Relaxed structures: CdHgSeTe

In CdHgSeTe, one Cd atom in 9 was replaced by Al or In. All runs used one cell of 36 atoms, in which the atoms and the lattice relaxed.

Al substituting for Cd in CdHgSeTe (P3m1), 1 in 9, relaxed in r2SCAN:
{"group": "R3m", "cell": {"a": 13.539, "c": 21.945}, "sites": [["Al", "3a", 0, 0, 0.4505], ["Cd", "3a", 0, 0, 0.1165], ["Cd", "3a", 0, 0, 0.7843], ["Cd", "18c", 0.0029, 0.3335, 0.4501], ["Hg", "9b", 0.2205, 0.441, 0.27], ["Hg", "9b", 0.2208, 0.1104, 0.2705], ["Hg", "9b", 0.2214, 0.1107, 0.9409], ["Se", "3a", 0, 0, 0.2377], ["Se", "3a", 0, 0, 0.5605], ["Se", "3a", 0, 0, 0.9048], ["Se", "18c", 0.0001, 0.3322, 0.9044], ["Te", "9b", 0.2094, 0.1047, 0.4055], ["Te", "9b", 0.2204, 0.1102, 0.7337], ["Te", "9b", 0.2218, 0.4436, 0.7373]]}

Al substituting for Cd in CdHgSeTe (P3m1), 1 in 9, relaxed in PBE:
{"group": "R3m", "cell": {"a": 13.677, "c": 22.21}, "sites": [["Al", "3a", 0, 0, 0.4508], ["Cd", "3a", 0, 0, 0.1159], ["Cd", "3a", 0, 0, 0.7839], ["Cd", "18c", 0.003, 0.3335, 0.4501], ["Hg", "9b", 0.2202, 0.1101, 0.271], ["Hg", "9b", 0.2203, 0.4405, 0.2701], ["Hg", "9b", 0.2214, 0.1107, 0.9411], ["Se", "3a", 0, 0, 0.2369], ["Se", "3a", 0, 0, 0.5606], ["Se", "3a", 0, 0, 0.9044], ["Se", "18c", 0.0004, 0.3324, 0.9042], ["Te", "9b", 0.2091, 0.1046, 0.4057], ["Te", "9b", 0.2206, 0.1103, 0.7338], ["Te", "9b", 0.2217, 0.4434, 0.7373]]}

In substituting for Cd in CdHgSeTe (P3m1), 1 in 9, relaxed in r2SCAN:
{"group": "R3m", "cell": {"a": 13.586, "c": 22.039}, "sites": [["Cd", "3a", 0, 0, 0.1165], ["Cd", "3a", 0, 0, 0.7844], ["Cd", "18c", 0.0022, 0.3347, 0.4505], ["Hg", "9b", 0.2203, 0.4406, 0.2723], ["Hg", "9b", 0.2213, 0.1106, 0.9408], ["Hg", "9b", 0.2221, 0.111, 0.2676], ["In", "3a", 0, 0, 0.4492], ["Se", "3a", 0, 0, 0.2375], ["Se", "3a", 0, 0, 0.5684], ["Se", "3a", 0, 0, 0.9049], ["Se", "18c", 0.0012, 0.3335, 0.571], ["Te", "9b", 0.2211, 0.1105, 0.7354], ["Te", "9b", 0.2213, 0.1107, 0.4021], ["Te", "9b", 0.2221, 0.4441, 0.737]]}

In substituting for Cd in CdHgSeTe (P3m1), 1 in 9, relaxed in PBE:
{"group": "R3m", "cell": {"a": 13.726, "c": 22.31}, "sites": [["Cd", "3a", 0, 0, 0.4505], ["Cd", "3a", 0, 0, 0.7827], ["Cd", "18c", 0.0022, 0.335, 0.1171], ["Hg", "9b", 0.22, 0.4401, 0.9391], ["Hg", "9b", 0.2211, 0.1106, 0.6074], ["Hg", "9b", 0.2216, 0.1108, 0.9351], ["In", "3a", 0, 0, 0.1163], ["Se", "3a", 0, 0, 0.2354], ["Se", "3a", 0, 0, 0.5709], ["Se", "3a", 0, 0, 0.9034], ["Se", "18c", 0.001, 0.3338, 0.2374], ["Te", "9b", 0.2213, 0.1107, 0.4021], ["Te", "9b", 0.2215, 0.1108, 0.069], ["Te", "9b", 0.222, 0.4441, 0.4036]]}
